Relaxed structures: ZrVF6

In ZrVF6, every V atom was replaced by Nb or Ta. Each began in the structure of ZrVF6, and the atoms and the lattice relaxed within its symmetry.

ZrTaF6 (I4/mmm), held on the lattice of ZrVF6, relaxed in PBEsol (VASP):
{"group": "I4/mmm", "cell": {"a": 5.714, "c": 8.077}, "sites": [["F", "4e", 0, 0, 0.2526], ["F", "8h", 0.2472, 0.2472, 0.5], ["Ta", "2b", 0, 0, 0.5], ["Zr", "2a", 0, 0, 0]]}
